Relaxed structures: GaAlPAs

Biaxial strain was applied to GaAlPAs in the (001) plane. Positive strain is tensile. Indices refer to the conventional cell of the ordered crystal (Pmm2). On the tetragonal axes of the simpler crystal in which Al and Ga aren't told apart, (001) is of the type {001}. The atoms and the rest of the lattice relaxed, so that the only stress is the imposed one.

GaAlPAs (Pmm2), relaxed in MS2 (GPAW):
{"group": "Pmm2", "cell": {"a": 3.944, "b": 3.955, "c": 5.578}, "sites": [["Al", "1a", 0, 0, 0.9914], ["As", "1b", 0, 0.5, 0.2484], ["Ga", "1d", 0.5, 0.5, 0.5078], ["P", "1c", 0.5, 0, 0.7524]]}

GaAlPAs (Pmm2), relaxed in LDA (SIESTA):
{"group": "Pmm2", "cell": {"a": 3.921, "b": 3.923, "c": 5.541}, "sites": [["Al", "1a", 0, 0, 0.009], ["As", "1c", 0.5, 0, 0.7504], ["Ga", "1d", 0.5, 0.5, 0.4911], ["P", "1b", 0, 0.5, 0.2495]]}

GaAlPAs (Pmm2), -1% biaxial strain in the (001) plane, relaxed in PBEsol (VASP):
{"group": "Pmm2", "cell": {"a": 3.893, "b": 3.895, "c": 5.613}, "sites": [["Al", "1a", 0, 0, 0.009], ["As", "1c", 0.5, 0, 0.7495], ["Ga", "1d", 0.5, 0.5, 0.4912], ["P", "1b", 0, 0.5, 0.2503]]}

GaAlPAs (Pmm2), -1% biaxial strain in the (001) plane, relaxed in MS2 (GPAW):
{"group": "Pmm2", "cell": {"a": 3.904, "b": 3.915, "c": 5.631}, "sites": [["Al", "1a", 0, 0, 0.9915], ["As", "1b", 0, 0.5, 0.2486], ["Ga", "1d", 0.5, 0.5, 0.5078], ["P", "1c", 0.5, 0, 0.7522]]}

GaAlPAs (Pmm2), -1% biaxial strain in the (001) plane, relaxed in LDA (SIESTA):
{"group": "Pmm2", "cell": {"a": 3.882, "b": 3.884, "c": 5.594}, "sites": [["Al", "1a", 0, 0, 0.0089], ["As", "1c", 0.5, 0, 0.7502], ["Ga", "1d", 0.5, 0.5, 0.4911], ["P", "1b", 0, 0.5, 0.2498]]}

GaAlPAs (Pmm2), -2% biaxial strain in the (001) plane, relaxed in PBEsol (VASP):
{"group": "Pmm2", "cell": {"a": 3.854, "b": 3.856, "c": 5.665}, "sites": [["Al", "1a", 0, 0, 0.0089], ["As", "1c", 0.5, 0, 0.7493], ["Ga", "1d", 0.5, 0.5, 0.4912], ["P", "1b", 0, 0.5, 0.2506]]}

GaAlPAs (Pmm2), -2% biaxial strain in the (001) plane, relaxed in MS2 (GPAW):
{"group": "Pmm2", "cell": {"a": 3.865, "b": 3.875, "c": 5.683}, "sites": [["Al", "1a", 0, 0, 0.9916], ["As", "1b", 0, 0.5, 0.2487], ["Ga", "1d", 0.5, 0.5, 0.5077], ["P", "1c", 0.5, 0, 0.752]]}

GaAlPAs (Pmm2), -2% biaxial strain in the (001) plane, relaxed in LDA (SIESTA):
{"group": "Pmm2", "cell": {"a": 3.843, "b": 3.845, "c": 5.645}, "sites": [["Al", "1a", 0, 0, 0.0089], ["As", "1c", 0.5, 0, 0.75], ["Ga", "1d", 0.5, 0.5, 0.4912], ["P", "1b", 0, 0.5, 0.25]]}

GaAlPAs (Pmm2), -3% biaxial strain in the (001) plane, relaxed in PBEsol (VASP):
{"group": "Pmm2", "cell": {"a": 3.814, "b": 3.817, "c": 5.716}, "sites": [["Al", "1a", 0, 0, 0.0088], ["As", "1c", 0.5, 0, 0.7491], ["Ga", "1d", 0.5, 0.5, 0.4913], ["P", "1b", 0, 0.5, 0.2508]]}

GaAlPAs (Pmm2), -3% biaxial strain in the (001) plane, relaxed in MS2 (GPAW):
{"group": "Pmm2", "cell": {"a": 3.825, "b": 3.836, "c": 5.734}, "sites": [["Al", "1a", 0, 0, 0.9916], ["As", "1b", 0, 0.5, 0.2489], ["Ga", "1d", 0.5, 0.5, 0.5077], ["P", "1c", 0.5, 0, 0.7518]]}

GaAlPAs (Pmm2), -3% biaxial strain in the (001) plane, relaxed in LDA (SIESTA):
{"group": "Pmm2", "cell": {"a": 3.803, "b": 3.806, "c": 5.695}, "sites": [["Al", "1a", 0, 0, 0.0088], ["As", "1c", 0.5, 0, 0.7498], ["Ga", "1d", 0.5, 0.5, 0.4912], ["P", "1b", 0, 0.5, 0.2502]]}

GaAlPAs (Pmm2), -3% biaxial strain in the (001) plane, other dimensions held, relaxed in PBEsol (VASP):
{"group": "Pmm2", "cell": {"a": 3.814, "b": 3.817, "c": 5.56}, "sites": [["Al", "1a", 0, 0, 0.0091], ["As", "1c", 0.5, 0, 0.7493], ["Ga", "1d", 0.5, 0.5, 0.491], ["P", "1b", 0, 0.5, 0.2507]]}

GaAlPAs (Pmm2), -3% biaxial strain in the (001) plane, other dimensions held, relaxed in MS2 (GPAW):
{"group": "Pmm2", "cell": {"a": 3.825, "b": 3.836, "c": 5.578}, "sites": [["Al", "1a", 0, 0, 0.9915], ["As", "1b", 0, 0.5, 0.2486], ["Ga", "1d", 0.5, 0.5, 0.5079], ["P", "1c", 0.5, 0, 0.752]]}

GaAlPAs (Pmm2), -3% biaxial strain in the (001) plane, other dimensions held, relaxed in LDA (SIESTA):
{"group": "Pmm2", "cell": {"a": 3.803, "b": 3.806, "c": 5.541}, "sites": [["Al", "1a", 0, 0, 0.009], ["As", "1c", 0.5, 0, 0.7501], ["Ga", "1d", 0.5, 0.5, 0.4909], ["P", "1b", 0, 0.5, 0.25]]}
